Relaxed structures: BiTe2Br4

In BiTe2Br4, one Te atom in 8 (site 2 of 2) was replaced by Se, Sb or I. All runs used one cell of 28 atoms, in which the atoms and the lattice relaxed.

BiTe2Br4 (P-1), relaxed in r2SCAN+D3(BJ):
{"group": "P-1", "cell": {"a": 7.225, "b": 7.684, "c": 9.21, "alpha": 93.41, "beta": 102.37, "gamma": 93.22}, "sites": [["Bi", "2i", 0.2148, 0.4072, 0.3853], ["Br", "2i", 0.0548, 0.0653, 0.3198], ["Br", "2i", 0.1333, 0.4453, 0.7037], ["Br", "2i", 0.2916, 0.4165, 0.1131], ["Br", "2i", 0.4312, 0.7523, 0.4645], ["Te", "2i", 0.2692, 0.8669, 0.0088], ["Te", "2i", 0.3881, 0.0483, 0.8012]]}

Se substituting for Te (site 2 of 2) in BiTe2Br4 (P-1), 1 in 8, relaxed in r2SCAN+D3(BJ):
28
Lattice="-6.5013 -7.4582 0.1189 5.4882 -0.8045 9.4005 -8.0079 7.6645 -0.4851" pbc="T T T"
Te -9.4 1.294 0.093
Te -2.222 1.199 0.228
Br -5.615 3.462 0.878
Br -4.91 -3.938 1.132
Te -10.432 -0.881 1.294
Te -3.216 -0.995 1.415
Br -9.041 4.238 2.503
Br -7.515 0.363 2.603
Br -0.304 0.358 2.627
Br -8.324 -3.332 2.798
Bi -6.658 2.905 3.359
Bi -5.906 -4.605 3.656
Br -4.312 1.54 4.38
Br -5.458 5.39 4.398
Br -3.604 -6.01 4.662
Br -4.705 -2.135 4.683
Bi -3.1 4.037 5.391
Bi -2.359 -3.53 5.701
Br -0.696 2.704 6.208
Br -8.761 -0.882 6.28
Br -1.425 -1.001 6.4
Br 0.023 -4.844 6.554
Te -5.858 0.361 7.608
Se 1.449 0.213 7.873
Br -4.1 3.444 7.895
Br -3.36 -4.072 8.2
Te -6.884 -1.818 8.807
Te 0.4 -1.84 8.857

Se substituting for Te (site 2 of 2) in BiTe2Br4 (P-1), 1 in 8, relaxed in rVV10:
28
Lattice="-6.6411 -7.4917 0.1789 5.3692 -0.6778 9.3603 -7.8369 7.405 -0.4004" pbc="T T T"
Te -9.239 1.031 0.057
Te -2.135 1.088 0.161
Br -5.641 3.18 0.846
Br -5.01 -4.086 1.149
Te -3.287 -0.957 1.568
Te -10.441 -0.922 1.557
Br -9.105 3.901 2.545
Br -0.268 0.165 2.723
Br -8.511 -3.56 2.814
Br -7.457 0.04 2.762
Bi -6.617 2.677 3.396
Bi -6.02 -4.742 3.698
Br -5.488 5.281 4.317
Br -4.212 1.384 4.53
Br -4.894 -2.154 4.649
Br -3.664 -6.067 4.853
Bi -3.071 3.999 5.457
Bi -2.487 -3.467 5.761
Br -8.895 -0.868 6.317
Br -1.566 -0.848 6.337
Br -0.598 2.751 6.303
Br -0.006 -4.684 6.616
Te -5.888 0.117 7.529
Se 1.385 0.163 7.73
Br -4.06 3.444 7.998
Br -3.445 -3.966 8.329
Te 0.173 -1.747 8.926
Te -7.075 -1.855 9.015

Se substituting for Te (site 2 of 2) in BiTe2Br4 (P-1), 1 in 8, relaxed in r2SCAN+rVV10:
28
Lattice="-6.4774 -7.4452 0.1235 5.4132 -0.7613 9.3939 -7.8879 7.5729 -0.4636" pbc="T T T"
Te -9.273 1.221 0.096
Te -2.174 1.168 0.224
Br -5.544 3.38 0.891
Br -4.875 -3.963 1.144
Te -10.355 -0.901 1.348
Te -3.217 -0.983 1.446
Br -8.966 4.145 2.509
Br -7.435 0.282 2.652
Br -0.299 0.315 2.667
Br -8.291 -3.378 2.796
Bi -6.579 2.834 3.374
Bi -5.873 -4.625 3.663
Br -4.225 1.495 4.414
Br -5.428 5.347 4.386
Br -3.564 -6.005 4.699
Br -4.722 -2.127 4.668
Bi -3.061 4.018 5.403
Bi -2.37 -3.495 5.705
Br -0.656 2.709 6.232
Br -8.703 -0.878 6.268
Br -1.433 -0.956 6.365
Br 0.015 -4.786 6.567
Te -5.794 0.307 7.589
Se 1.441 0.214 7.841
Br -4.062 3.433 7.904
Br -3.365 -4.022 8.208
Te -6.867 -1.82 8.837
Te 0.345 -1.8 8.857

Sb substituting for Te (site 2 of 2) in BiTe2Br4 (P-1), 1 in 8, spin-polarized, relaxed in rVV10:
28
Lattice="-6.8475 -7.8045 0.1667 5.2066 -0.4086 9.0997 -7.6561 7.3561 -0.1312" pbc="T T T"
Te -9.222 0.739 0.103
Br -5.141 -4.643 1.078
Br -5.567 3.143 1.075
Te -3.261 -0.537 1.578
Te -10.493 -0.925 1.867
Br -1.535 -3.513 2.794
Br -8.712 -3.888 2.876
Br -0.159 0.11 2.885
Br -7.539 0.077 3.017
Bi -6.17 -5.049 3.535
Bi -6.711 2.693 3.542
Br -5.1 -2.328 4.35
Br -5.318 5.286 4.528
Br -4.313 1.39 4.737
Br -3.733 -6.186 4.915
Bi -2.715 -3.485 5.649
Bi -2.97 3.924 5.612
Br -1.916 -0.79 6.088
Br -8.937 -1.234 6.235
Br -0.203 -4.633 6.521
Br -0.347 2.725 6.495
Sb 0.997 0.039 6.97
Te -5.994 -0.212 7.317
Br -4.023 3.67 8.126
Br -3.71 -3.734 8.207
Te 3.084 0.781 8.88
Te -0.276 -1.385 9.023
Te -7.311 -1.799 9.12

I substituting for Te (site 2 of 2) in BiTe2Br4 (P-1), 1 in 8, spin-polarized, relaxed in r2SCAN+D3(BJ):
28
Lattice="-6.4927 -7.5761 0.035 5.5438 -0.7643 9.5432 -7.9969 7.7778 -0.4926" pbc="T T T"
Te -9.429 1.323 0.087
Te -1.965 1.128 0.483
Br -5.516 3.591 0.887
Br -5.076 -3.93 0.96
Te -10.441 -0.929 1.174
Te -3.203 -1.044 1.525
Br -7.498 0.467 2.537
Br -8.957 4.331 2.504
Br -0.318 0.48 2.671
Br -8.325 -3.23 2.836
Bi -6.608 2.967 3.331
Bi -5.908 -4.491 3.695
Br -4.271 1.615 4.435
Br -3.65 -6.011 4.522
Br -5.448 5.473 4.472
Br -4.728 -2.14 4.726
Bi -3.132 4.141 5.469
Bi -2.298 -3.572 5.748
Br -7.988 2.791 6.019
Br -0.669 2.734 6.204
Br -8.677 -0.938 6.277
Br -1.375 -1.099 6.409
Te -5.794 0.47 7.701
I 1.564 0.27 7.935
Br -4.017 3.494 8.01
Br -3.251 -4.083 8.248
Te -6.807 -1.779 8.791
Te 0.547 -2.129 9.052

I substituting for Te (site 2 of 2) in BiTe2Br4 (P-1), 1 in 8, spin-polarized, relaxed in rVV10:
28
Lattice="-6.6288 -7.5567 0.124 5.3514 -0.6097 9.5991 -7.6973 7.3636 -0.4154" pbc="T T T"
Te -9.195 0.947 0.117
Te -1.679 0.806 0.491
Br -5.459 3.19 0.857
Br -5.23 -4.105 1.01
Te -10.475 -1.116 1.404
Te -3.411 -0.895 1.818
Br -7.421 0.056 2.738
Br -8.526 -3.534 2.926
Br -0.239 0.216 2.912
Br -1.237 -3.439 2.98
Bi -6.503 2.65 3.376
Bi -6.001 -4.635 3.796
Br -5.44 5.268 4.406
Br -3.633 -6.024 4.737
Br -4.948 -2.112 4.734
Br -4.119 1.389 4.693
Bi -3.067 4.033 5.601
Bi -2.46 -3.436 5.87
Br -7.729 2.644 6.216
Br -8.769 -0.918 6.323
Br -0.533 2.726 6.348
Br -1.504 -0.904 6.516
Te -5.748 0.219 7.701
I 1.653 0.196 7.923
Br -3.873 3.436 8.218
Br -3.413 -4.005 8.392
Te -7.043 -1.828 8.997
Te 0.355 -2.064 9.208

I substituting for Te (site 2 of 2) in BiTe2Br4 (P-1), 1 in 8, spin-polarized, relaxed in r2SCAN+rVV10:
28
Lattice="-6.474 -7.5398 0.0623 5.4394 -0.7191 9.5734 -7.8329 7.6215 -0.4776" pbc="T T T"
Te -9.276 1.202 0.119
Te -1.866 1.043 0.504
Br -5.437 3.453 0.896
Br -5.084 -3.936 0.989
Te -10.373 -0.994 1.238
Te -3.243 -1.03 1.579
Br -8.863 4.186 2.532
Br -7.408 0.335 2.614
Br -0.308 0.407 2.751
Br -8.315 -3.303 2.882
Bi -6.505 2.848 3.354
Bi -5.875 -4.507 3.726
Br -4.167 1.528 4.502
Br -5.406 5.383 4.464
Br -3.606 -5.999 4.593
Br -4.75 -2.122 4.738
Bi -3.086 4.081 5.512
Bi -2.32 -3.524 5.786
Br -7.83 2.718 6.072
Br -0.612 2.718 6.237
Br -8.615 -0.944 6.288
Br -1.387 -1.042 6.418
Te -5.711 0.395 7.726
I 1.596 0.261 7.94
Br -3.94 3.443 8.067
Br -3.258 -4.032 8.291
Te -6.81 -1.796 8.849
Te 0.475 -2.076 9.072
